Monoclinic Sr3LaVO6 from first principles

The starting structure is that of Sr3SmRhO6 (R-3c), with Rh replaced by V, and Sm replaced by La.

Method
VASP relaxed the atoms and the lattice in PBE+U, with PBE PAW potentials (O, V_pv, Sr_sv, La), a 520 eV cutoff, Gaussian smearing of 0.05 eV, U = 3.25 eV on V d and 3×3×3 k-points along the computed cell's own vectors. r2SCAN was run once at that geometry, with no U, from the same starting spins. The spins are collinear and spin–orbit coupling is left out, so no moment has an orbital part. An atom's moment is the part within a sphere round it, so the atoms' moments needn't add up to the cell's. In a test, such moments on V to Ni lay typically 0.2 to 0.4 μB from measured ordered moments. In a test, a search of spin orders like the one below ended with antiparallel spins for three in four known antiferromagnets, and with parallel ones for seven in eight ferromagnets.

Computing times, on virtual CPUs of a shared Intel Xeon server
Method | k-points | Work | Runs | Total CPU time
PBE+U (VASP) | 3×3×3 | 1 cell of 22 atoms, relaxed | 12 | 5.9 h
r2SCAN (VASP) | 3×3×3 | 1 cell of 22 atoms, fixed geometry | 1 | 65 min
A total includes any relaxation, mostly from another method's geometry, and further runs for band edges, spin states, other properties or references, whose cells and meshes can differ.

The relaxed crystal lies within 0.1 Å of the higher symmetry R-3c. In a test of crystals so near a higher symmetry, about one in twenty had stopped over 1 meV per atom short of its minimum. The PBE+U formation energy is against the pure elements, each relaxed by the same method but with no U on V. It includes the fitted corrections of Wang et al. (2021) that the Materials Project uses: −0.687 eV for each O and −1.700 eV for each V. In a test on known compounds, such values lay typically 0.05 eV per atom from measured enthalpies, and over 0.18 in one case of ten. It doesn't show whether the crystal is stable against other compounds.

Structure
The crystal is monoclinic (C2/c). Its 22-atom cell in fractional coordinates:
a, b, c = 7.002, 6.95, 6.95 Å; α, β, γ = 91.04°, 91.31°, 91.31°
O 0.2868 0.9466 0.0839
O 0.0778 0.2839 0.9504
O 0.946 0.0788 0.284
O 0.552 0.2153 0.4206
O 0.4202 0.5489 0.2154
O 0.2112 0.4155 0.5527
O 0.7112 0.0517 0.9165
O 0.9202 0.7144 0.0499
O 0.052 0.9195 0.7163
O 0.446 0.783 0.5798
O 0.7868 0.5828 0.4476
O 0.5778 0.4494 0.7849
V 0.999 0.9991 0.0002
V 0.499 0.4991 0.5002
Sr 0.1157 0.7475 0.3841
Sr 0.749 0.384 0.1154
Sr 0.3823 0.1152 0.7518
Sr 0.8823 0.2508 0.6162
Sr 0.6157 0.8831 0.2486
Sr 0.249 0.6143 0.885
La 0.249 0.2466 0.2527
La 0.749 0.7517 0.7476

Spin moments in μB, in the same order of atoms:
PBE+U: 0.00 −0.01 0.00 0.00 −0.01 0.00 0.00 −0.01 0.00 0.00 0.00 −0.01 1.83 1.83 0.00 0.00 0.00 0.00 0.00 0.00 0.03 0.03
r2SCAN: 0.01 −0.01 0.00 0.00 0.00 0.01 0.01 0.00 0.00 0.00 0.01 0.00 1.76 1.76 0.00 0.00 0.00 0.00 0.00 0.00 0.04 0.04

Results
Property | Method and value
Net spin moment of the 22-atom cell | PBE+U gives 4.00 μB, r2SCAN gives 4.00 μB
Formation energy | PBE+U gives −3.135 eV/atom
Volume | PBE+U gives 15.36 Å³ per atom

In PBE+U the state given has parallel spins, and a gap at the computed k-points. Its spins started with sizes of 3 μB on V. The crystal was first relaxed from a start with parallel spins, and one other pattern of signs was then tried at that geometry. The first state was taken further. The other had antiparallel spins that cancel, and lay 22 meV per atom of V above it. An order that wasn't tried may lie lower. While the symmetry was kept, the lowest of these states had partly filled d levels and no gap. So it was relaxed again with no symmetry, which lets the d orbitals fill otherwise. That lowered it by 46 meV per atom, and gave the structure and values here. The orders weren't compared again. Any distortions of under 0.02 Å were then averaged out. The crystal started in the space group R-3c and ended in C2/c. That change may belong to this one state at 0 K, and need not be seen in a sample.